Relaxed structures: Ca2SnO4

In Ca2SnO4, one Sn atom in 4 was replaced by Mg, Ti or W. All runs used one cell of 28 atoms, in which the atoms and the lattice relaxed.

Ca2SnO4 (Pbam), relaxed in HSE12s:
{"group": "Pbam", "cell": {"a": 5.708, "b": 9.704, "c": 3.243}, "sites": [["Ca", "4g", 0.0694, 0.3185, 0], ["O", "4g", 0.226, 0.0475, 0], ["O", "4h", 0.1351, 0.8087, 0.5], ["Sn", "2b", 0, 0, 0.5]]}

Mg substituting for Sn in Ca2SnO4 (Pbam), 1 in 4, spin-polarized, relaxed in r2SCAN:
{"group": "C2/m", "cell": {"a": 11.556, "b": 6.549, "c": 9.58, "beta": 90.34}, "sites": [["Ca", "8j", 0.0358, 0.2502, 0.686], ["Ca", "8j", 0.2149, 0.2489, 0.1764], ["Mg", "2b", 0, 0.5, 0], ["O", "4i", 0.0684, 0, 0.1967], ["O", "4i", 0.0752, 0.5, 0.1976], ["O", "4i", 0.1807, 0, 0.6926], ["O", "4i", 0.1817, 0.5, 0.6947], ["O", "8j", 0.1136, 0.2444, 0.9526], ["O", "8j", 0.1369, 0.252, 0.4504], ["Sn", "2a", 0, 0, 0], ["Sn", "4i", 0.2499, 0, 0.4989]]}

Mg substituting for Sn in Ca2SnO4 (Pbam), 1 in 4, spin-polarized, relaxed in PBEsol:
{"group": "C2/m", "cell": {"a": 11.479, "b": 6.548, "c": 9.556, "beta": 90.38}, "sites": [["Ca", "8j", 0.0358, 0.252, 0.6863], ["Ca", "8j", 0.2131, 0.2514, 0.1767], ["Mg", "2b", 0, 0.5, 0], ["O", "4i", 0.069, 0, 0.1984], ["O", "4i", 0.0718, 0.5, 0.1971], ["O", "4i", 0.1813, 0, 0.6948], ["O", "4i", 0.1827, 0.5, 0.6969], ["O", "8j", 0.1145, 0.2426, 0.9515], ["O", "8j", 0.1356, 0.2513, 0.4517], ["Sn", "2a", 0, 0, 0], ["Sn", "4i", 0.2499, 0, 0.4989]]}

Mg substituting for Sn in Ca2SnO4 (Pbam), 1 in 4, spin-polarized, relaxed in r2SCAN+rVV10:
{"group": "C2/m", "cell": {"a": 11.529, "b": 6.532, "c": 9.535, "beta": 90.4}, "sites": [["Ca", "8j", 0.036, 0.2503, 0.6858], ["Ca", "8j", 0.2148, 0.2488, 0.1762], ["Mg", "2b", 0, 0.5, 0], ["O", "4i", 0.0686, 0, 0.1973], ["O", "4i", 0.0751, 0.5, 0.1986], ["O", "4i", 0.1809, 0, 0.6931], ["O", "4i", 0.1818, 0.5, 0.6952], ["O", "8j", 0.1135, 0.245, 0.9522], ["O", "8j", 0.1366, 0.2521, 0.4502], ["Sn", "2a", 0, 0, 0], ["Sn", "4i", 0.2498, 0, 0.4988]]}

Mg substituting for Sn in Ca2SnO4 (Pbam), 1 in 4, spin-polarized, relaxed in HSE12s:
{"group": "C2/m", "cell": {"a": 11.379, "b": 6.495, "c": 9.696, "beta": 91.19}, "sites": [["Ca", "8j", 0.0378, 0.2427, 0.6806], ["Ca", "8j", 0.2178, 0.2436, 0.1712], ["Mg", "2b", 0, 0.5, 0], ["O", "4i", 0.068, 0, 0.195], ["O", "4i", 0.0735, 0.5, 0.2134], ["O", "4i", 0.1815, 0.5, 0.6921], ["O", "4i", 0.1906, 0, 0.6927], ["O", "8j", 0.1119, 0.2502, 0.9537], ["O", "8j", 0.1353, 0.2482, 0.4553], ["Sn", "2a", 0, 0, 0], ["Sn", "4i", 0.2483, 0.5, 0.5016]]}

Ti substituting for Sn in Ca2SnO4 (Pbam), 1 in 4, relaxed in r2SCAN:
{"group": "C2/m", "cell": {"a": 11.449, "b": 6.485, "c": 9.645, "beta": 90.48}, "sites": [["Ca", "8j", 0.0359, 0.2522, 0.6846], ["Ca", "8j", 0.2138, 0.2515, 0.1781], ["O", "4i", 0.0648, 0.5, 0.1848], ["O", "4i", 0.068, 0, 0.1922], ["O", "4i", 0.1825, 0, 0.6949], ["O", "4i", 0.1839, 0.5, 0.6938], ["O", "8j", 0.1108, 0.2596, 0.9524], ["O", "8j", 0.1356, 0.2509, 0.4511], ["Sn", "2a", 0, 0, 0], ["Sn", "4i", 0.2493, 0, 0.5], ["Ti", "2b", 0, 0.5, 0]]}

Ti substituting for Sn in Ca2SnO4 (Pbam), 1 in 4, relaxed in PBEsol:
{"group": "C2/m", "cell": {"a": 11.411, "b": 6.476, "c": 9.591, "beta": 90.5}, "sites": [["Ca", "8j", 0.0364, 0.2525, 0.6849], ["Ca", "8j", 0.2134, 0.2518, 0.1778], ["O", "4i", 0.0649, 0.5, 0.1858], ["O", "4i", 0.0684, 0, 0.1938], ["O", "4i", 0.1822, 0, 0.6969], ["O", "4i", 0.1839, 0.5, 0.6957], ["O", "8j", 0.1114, 0.2611, 0.9523], ["O", "8j", 0.1345, 0.251, 0.451], ["Sn", "2a", 0, 0, 0], ["Sn", "4i", 0.2492, 0, 0.5001], ["Ti", "2b", 0, 0.5, 0]]}

Ti substituting for Sn in Ca2SnO4 (Pbam), 1 in 4, relaxed in r2SCAN+rVV10:
{"group": "C2/m", "cell": {"a": 11.421, "b": 6.47, "c": 9.6, "beta": 90.45}, "sites": [["Ca", "8j", 0.036, 0.2522, 0.6844], ["Ca", "8j", 0.2138, 0.2515, 0.178], ["O", "4i", 0.065, 0.5, 0.1853], ["O", "4i", 0.0681, 0, 0.1928], ["O", "4i", 0.1824, 0, 0.6954], ["O", "4i", 0.1839, 0.5, 0.6944], ["O", "8j", 0.111, 0.2597, 0.9521], ["O", "8j", 0.1353, 0.251, 0.451], ["Sn", "2a", 0, 0, 0], ["Sn", "4i", 0.2492, 0, 0.5], ["Ti", "2b", 0, 0.5, 0]]}

Ti substituting for Sn in Ca2SnO4 (Pbam), 1 in 4, relaxed in HSE06:
{"group": "C2/m", "cell": {"a": 11.434, "b": 6.472, "c": 9.67, "beta": 90.51}, "sites": [["Ca", "8j", 0.0358, 0.2521, 0.6846], ["Ca", "8j", 0.214, 0.2513, 0.1781], ["O", "4i", 0.0645, 0.5, 0.1835], ["O", "4i", 0.0678, 0, 0.1913], ["O", "4i", 0.1828, 0, 0.694], ["O", "4i", 0.184, 0.5, 0.6929], ["O", "8j", 0.1105, 0.2598, 0.9531], ["O", "8j", 0.1358, 0.2509, 0.4518], ["Sn", "2a", 0, 0, 0], ["Sn", "4i", 0.2493, 0, 0.5], ["Ti", "2b", 0, 0.5, 0]]}

Ti substituting for Sn in Ca2SnO4 (Pbam), 1 in 4, relaxed in HSE12s:
{"group": "C2/m", "cell": {"a": 11.381, "b": 6.439, "c": 9.636, "beta": 90.48}, "sites": [["Ca", "8j", 0.0355, 0.252, 0.6844], ["Ca", "8j", 0.2144, 0.2512, 0.1781], ["O", "4i", 0.0646, 0.5, 0.1832], ["O", "4i", 0.0678, 0, 0.1909], ["O", "4i", 0.1828, 0, 0.6934], ["O", "4i", 0.184, 0.5, 0.6923], ["O", "8j", 0.1102, 0.2595, 0.9532], ["O", "8j", 0.1363, 0.2509, 0.452], ["Sn", "2a", 0, 0, 0], ["Sn", "4i", 0.2493, 0, 0.5], ["Ti", "2b", 0, 0.5, 0]]}

W substituting for Sn in Ca2SnO4 (Pbam), 1 in 4, spin-polarized, relaxed in r2SCAN (doubtful):
{"group": "C2/m", "cell": {"a": 11.414, "b": 6.595, "c": 9.643, "beta": 90.06}, "sites": [["Ca", "8j", 0.0353, 0.2492, 0.6824], ["Ca", "8j", 0.2154, 0.2486, 0.1792], ["O", "4i", 0.0655, 0.5, 0.1859], ["O", "4i", 0.0708, 0, 0.1976], ["O", "4i", 0.1813, 0.5, 0.6936], ["O", "4i", 0.1827, 0, 0.6944], ["O", "8j", 0.1092, 0.2524, 0.9525], ["O", "8j", 0.1362, 0.2512, 0.4516], ["Sn", "2a", 0, 0, 0], ["Sn", "4i", 0.2495, 0, 0.4993], ["W", "2b", 0, 0.5, 0]]}

W substituting for Sn in Ca2SnO4 (Pbam), 1 in 4, spin-polarized, relaxed in PBEsol:
{"group": "C2/m", "cell": {"a": 11.376, "b": 6.613, "c": 9.608, "beta": 90.02}, "sites": [["Ca", "8j", 0.0358, 0.2516, 0.3189], ["Ca", "8j", 0.215, 0.2526, 0.8198], ["O", "4i", 0.0637, 0, 0.8152], ["O", "4i", 0.0726, 0.5, 0.7973], ["O", "4i", 0.1801, 0, 0.3043], ["O", "4i", 0.1827, 0.5, 0.3022], ["O", "8j", 0.1099, 0.2359, 0.0467], ["O", "8j", 0.1351, 0.2481, 0.548], ["Sn", "2b", 0, 0.5, 0], ["Sn", "4i", 0.2492, 0.5, 0.5011], ["W", "2a", 0, 0, 0]]}

W substituting for Sn in Ca2SnO4 (Pbam), 1 in 4, spin-polarized, relaxed in r2SCAN+rVV10 (doubtful):
{"group": "C2/m", "cell": {"a": 11.416, "b": 6.542, "c": 9.618, "beta": 90.04}, "sites": [["Ca", "8j", 0.0353, 0.2491, 0.3179], ["Ca", "8j", 0.2148, 0.2496, 0.8197], ["O", "4i", 0.0678, 0, 0.8085], ["O", "4i", 0.0693, 0.5, 0.8052], ["O", "4i", 0.1816, 0.5, 0.3052], ["O", "4i", 0.1823, 0, 0.3058], ["O", "8j", 0.1102, 0.2468, 0.0475], ["O", "8j", 0.1361, 0.2494, 0.5486], ["Sn", "2b", 0, 0.5, 0], ["Sn", "4i", 0.2496, 0.5, 0.5001], ["W", "2a", 0, 0, 0]]}
